Relaxed structures: PdAg2F5

In PdAg2F5, every Ag atom was replaced by Cu or Au. Each began in the structure of PdAg2F5, and the atoms and the lattice relaxed within its symmetry.

PdCu2F5 (C2/m), held on the lattice of PdAg2F5, relaxed in PBEsol (Quantum ESPRESSO) (doubtful):
{"group": "C2/m", "cell": {"a": 6.667, "b": 9.966, "c": 4.172, "beta": 125.47}, "sites": [["Cu", "4g", 0, 0.3734, 0], ["F", "2c", 0, 0, 0.5], ["F", "8j", 0.2163, 0.3677, 0.8513], ["Pd", "2a", 0, 0, 0]]}
